Relaxed structures: Bi3Sb2Te

In Bi3Sb2Te, every Te atom was replaced by S or Se. Each began in the structure of Bi3Sb2Te, and the atoms and the lattice relaxed within its symmetry.

Bi3Sb2Te (P-3m1), relaxed in r2SCAN (our DFT code):
{"group": "P-3m1", "cell": {"a": 4.489, "c": 11.206}, "sites": [["Bi", "1a", 0, 0, 0], ["Bi", "2d", "1/3", "2/3", 0.323], ["Sb", "2d", "1/3", "2/3", 0.8338], ["Te", "1b", 0, 0, 0.5]]}

Bi3Sb2Te (P-3m1), relaxed in BEEF-vdW (VASP):
{"group": "P-3m1", "cell": {"a": 4.567, "c": 11.353}, "sites": [["Bi", "1a", 0, 0, 0], ["Bi", "2d", "1/3", "2/3", 0.3235], ["Sb", "2d", "1/3", "2/3", 0.8335], ["Te", "1b", 0, 0, 0.5]]}

Bi3Sb2Te (P-3m1), relaxed in SCAN (VASP):
{"group": "P-3m1", "cell": {"a": 4.474, "c": 11.108}, "sites": [["Bi", "1a", 0, 0, 0], ["Bi", "2d", "1/3", "2/3", 0.3245], ["Sb", "2d", "1/3", "2/3", 0.8342], ["Te", "1b", 0, 0, 0.5]]}

Bi3Sb2Te (P-3m1), relaxed in LDA (SIESTA):
{"group": "P-3m1", "cell": {"a": 4.425, "c": 11.042}, "sites": [["Bi", "1a", 0, 0, 0], ["Bi", "2d", "1/3", "2/3", 0.3243], ["Sb", "2d", "1/3", "2/3", 0.8341], ["Te", "1b", 0, 0, 0.5]]}

Bi3Sb2S (P-3m1), unstable to distortion according to a learned potential, relaxed in PBEsol (our DFT code):
{"group": "P-3m1", "cell": {"a": 4.451, "c": 10.084}, "sites": [["Bi", "1a", 0, 0, 0], ["Bi", "2d", "1/3", "2/3", 0.3514], ["S", "1b", 0, 0, 0.5], ["Sb", "2d", "1/3", "2/3", 0.8199]]}

Bi3Sb2S (P-3m1), unstable to distortion according to a learned potential, relaxed in BEEF-vdW (VASP):
{"group": "P-3m1", "cell": {"a": 4.542, "c": 10.464}, "sites": [["Bi", "1a", 0, 0, 0], ["Bi", "2d", "1/3", "2/3", 0.3479], ["S", "1b", 0, 0, 0.5], ["Sb", "2d", "1/3", "2/3", 0.8205]]}

Bi3Sb2S (P-3m1), unstable to distortion according to a learned potential, relaxed in SCAN (VASP):
{"group": "P-3m1", "cell": {"a": 4.456, "c": 10.284}, "sites": [["Bi", "1a", 0, 0, 0], ["Bi", "2d", "1/3", "2/3", 0.3467], ["S", "1b", 0, 0, 0.5], ["Sb", "2d", "1/3", "2/3", 0.8215]]}

Bi3Sb2S (P-3m1), unstable to distortion according to a learned potential, relaxed in LDA (SIESTA):
{"group": "P-3m1", "cell": {"a": 4.432, "c": 10.073}, "sites": [["Bi", "1a", 0, 0, 0], ["Bi", "2d", "1/3", "2/3", 0.3506], ["S", "1b", 0, 0, 0.5], ["Sb", "2d", "1/3", "2/3", 0.8201]]}

Bi3Sb2Se (P-3m1), unstable to distortion according to a learned potential, relaxed in PBEsol (our DFT code):
{"group": "P-3m1", "cell": {"a": 4.482, "c": 10.305}, "sites": [["Bi", "1a", 0, 0, 0], ["Bi", "2d", "1/3", "2/3", 0.3406], ["Sb", "2d", "1/3", "2/3", 0.8255], ["Se", "1b", 0, 0, 0.5]]}

Bi3Sb2Se (P-3m1), unstable to distortion according to a learned potential, relaxed in BEEF-vdW (VASP):
{"group": "P-3m1", "cell": {"a": 4.552, "c": 10.817}, "sites": [["Bi", "1a", 0, 0, 0], ["Bi", "2d", "1/3", "2/3", 0.3379], ["Sb", "2d", "1/3", "2/3", 0.8259], ["Se", "1b", 0, 0, 0.5]]}

Bi3Sb2Se (P-3m1), unstable to distortion according to a learned potential, relaxed in SCAN (VASP):
{"group": "P-3m1", "cell": {"a": 4.443, "c": 10.706}, "sites": [["Bi", "1a", 0, 0, 0], ["Bi", "2d", "1/3", "2/3", 0.3372], ["Sb", "2d", "1/3", "2/3", 0.8267], ["Se", "1b", 0, 0, 0.5]]}

Bi3Sb2Se (P-3m1), unstable to distortion according to a learned potential, relaxed in LDA (SIESTA):
{"group": "P-3m1", "cell": {"a": 4.457, "c": 10.331}, "sites": [["Bi", "1a", 0, 0, 0], ["Bi", "2d", "1/3", "2/3", 0.3392], ["Sb", "2d", "1/3", "2/3", 0.8259], ["Se", "1b", 0, 0, 0.5]]}

Bi3Sb2Se (P-3m1), held on the lattice of Bi3Sb2Te, relaxed in r2SCAN (our DFT code):
{"group": "P-3m1", "cell": {"a": 4.489, "c": 11.204}, "sites": [["Bi", "1a", 0, 0, 0], ["Bi", "2d", "1/3", "2/3", 0.3355], ["Sb", "2d", "1/3", "2/3", 0.8257], ["Se", "1b", 0, 0, 0.5]]}

Bi3Sb2Se (P-3m1), held on the lattice of Bi3Sb2Te, relaxed in PBEsol (our DFT code):
{"group": "P-3m1", "cell": {"a": 4.522, "c": 10.716}, "sites": [["Bi", "1a", 0, 0, 0], ["Bi", "2d", "1/3", "2/3", 0.339], ["Sb", "2d", "1/3", "2/3", 0.8258], ["Se", "1b", 0, 0, 0.5]]}

Bi3Sb2Se (P-3m1), held on the lattice of Bi3Sb2Te, relaxed in BEEF-vdW (VASP):
{"group": "P-3m1", "cell": {"a": 4.567, "c": 11.353}, "sites": [["Bi", "1a", 0, 0, 0], ["Bi", "2d", "1/3", "2/3", 0.3362], ["Sb", "2d", "1/3", "2/3", 0.8257], ["Se", "1b", 0, 0, 0.5]]}

Bi3Sb2Se (P-3m1), held on the lattice of Bi3Sb2Te, relaxed in SCAN (VASP):
{"group": "P-3m1", "cell": {"a": 4.474, "c": 11.109}, "sites": [["Bi", "1a", 0, 0, 0], ["Bi", "2d", "1/3", "2/3", 0.3356], ["Sb", "2d", "1/3", "2/3", 0.8268], ["Se", "1b", 0, 0, 0.5]]}

Bi3Sb2Se (P-3m1), held on the lattice of Bi3Sb2Te, relaxed in LDA (SIESTA):
{"group": "P-3m1", "cell": {"a": 4.424, "c": 11.05}, "sites": [["Bi", "1a", 0, 0, 0], ["Bi", "2d", "1/3", "2/3", 0.3373], ["Sb", "2d", "1/3", "2/3", 0.8263], ["Se", "1b", 0, 0, 0.5]]}
